Crystal record: LiY3Pd2Mg2 (R-3m)

This crystal was derived from LiY3Pd2Hg2 (R-3m; itself made from LiPd2Hg by substitution) by replacing Hg by Mg.

Method
The geometry is from PBE (Quantum ESPRESSO, 45 Ry cutoff) under symmetry constraints. Values from the machine-learned potential PET-OMat-S follow a separate relaxation.

Computing times, on virtual CPUs of a shared server
Method | k-points | One run
PBE (Quantum ESPRESSO) | 9×9×9 | 3.2 min on 8 CPUs
PET-OMat-S | n/a | under 1 s on 1 CPU
One run is the wall time to compute the 8-atom cell from scratch, at fixed geometry with those k-points, plus any analysis of its bands, orbitals and charges, which differs between methods.

A machine-learned potential finds that this structure, once disturbed, distorts and gains at least 87 meV per atom. The density of states is a broadened average over interpolated bands, and can be 20% or more from the value at the Fermi level itself.

Structure
The crystal is trigonal (R-3m). Its primitive cell in extended XYZ format, in Å:
8
Lattice="-2.2413 3.882 0 2.2413 3.882 0 -2.2413 -1.294 -10.9743" pbc="T T T"
Li -2.241 1.294 -5.487
Y 0 0 0
Y -2.241 1.294 -8.646
Y 0 5.176 -2.328
Pd 0 2.588 -7.381
Pd -2.241 3.882 -3.593
Mg -2.241 3.882 -6.461
Mg 0 2.588 -4.513

Properties
Property | Method and value
Formation energy (eV/atom) | PBE gives −0.302, PET-OMat-S gives −0.310
Volume per atom (Å³) | PBE gives 23.87, PET-OMat-S gives 23.95
Bulk modulus (GPa) | PET-OMat-S gives 43
Density of states at E_F (states/eV per atom) | PBE gives 0.84

It has no band gap in PBE.

Stability
At 0 K, PET-OMat-S finds it unstable, with imaginary vibration in a supercell of 32 atoms (down to 39i cm⁻¹).